Relaxed structures: PdSnF6

The amount of Bi in PdSnF6 was varied, by putting it in place of one Pd atom in cells of 48 and 32 atoms. In each cell the atoms and the lattice relaxed.

PdSnF6 (P-31c), relaxed in PBEsol:
{"group": "P-31c", "cell": {"a": 5.141, "c": 9.846}, "sites": [["F", "12i", 0.0168, 0.3246, 0.118], ["Pd", "2c", "1/3", "2/3", 0.25], ["Sn", "2b", 0, 0, 0]]}

Bi substituting for Pd in PdSnF6 (P-31c), 16.7% Bi, relaxed in r2SCAN:
{"group": "R32", "cell": {"a": 9.013, "c": 29.836}, "sites": [["Bi", "3b", 0, 0, 0.5], ["F", "18f", 0.0874, 0.871, 0.2138], ["F", "18f", 0.0892, 0.568, 0.0441], ["F", "18f", 0.0932, 0.8764, 0.0452], ["F", "18f", 0.0949, 0.5356, 0.3745], ["F", "18f", 0.095, 0.8604, 0.5446], ["F", "18f", 0.1057, 0.5561, 0.5447], ["Pd", "6c", 0, 0, 0.1664], ["Pd", "9d", 0, 0.3258, 0], ["Sn", "18f", 0.0021, 0.6512, 0.5852]]}

Bi substituting for Pd in PdSnF6 (P-31c), 16.7% Bi, relaxed in PBEsol:
{"group": "R32", "cell": {"a": 9.079, "c": 29.81}, "sites": [["Bi", "3a", 0, 0, 0], ["F", "18f", 0.0832, 0.869, 0.7118], ["F", "18f", 0.0854, 0.557, 0.545], ["F", "18f", 0.0935, 0.8624, 0.0447], ["F", "18f", 0.0956, 0.539, 0.8752], ["F", "18f", 0.1022, 0.8733, 0.544], ["F", "18f", 0.1029, 0.883, 0.3785], ["Pd", "6c", 0, 0, 0.334], ["Pd", "9e", 0, 0.3292, 0.5], ["Sn", "18f", 0.0006, 0.6526, 0.0852]]}

Bi substituting for Pd in PdSnF6 (P-31c), 25% Bi, relaxed in r2SCAN:
{"group": "P312", "cell": {"a": 5.224, "c": 20.003}, "sites": [["Bi", "1c", "1/3", "2/3", 0], ["F", "6l", 0.0022, 0.2968, 0.933], ["F", "6l", 0.0149, 0.3187, 0.4363], ["F", "6l", 0.3099, 0.0087, 0.6792], ["F", "6l", 0.326, 0.0045, 0.1816], ["Pd", "1d", "1/3", "2/3", 0.5], ["Pd", "2i", "2/3", "1/3", 0.2574], ["Sn", "2g", 0, 0, 0.1347], ["Sn", "2g", 0, 0, 0.3793]]}

Bi substituting for Pd in PdSnF6 (P-31c), 25% Bi, relaxed in PBEsol:
{"group": "P312", "cell": {"a": 5.289, "c": 19.901}, "sites": [["Bi", "1c", "1/3", "2/3", 0], ["F", "6l", 0.0126, 0.3019, 0.9321], ["F", "6l", 0.0246, 0.3229, 0.4366], ["F", "6l", 0.3155, 0.0211, 0.6795], ["F", "6l", 0.3301, 0.0177, 0.1847], ["Pd", "1d", "1/3", "2/3", 0.5], ["Pd", "2i", "2/3", "1/3", 0.2574], ["Sn", "2g", 0, 0, 0.136], ["Sn", "2g", 0, 0, 0.3794]]}
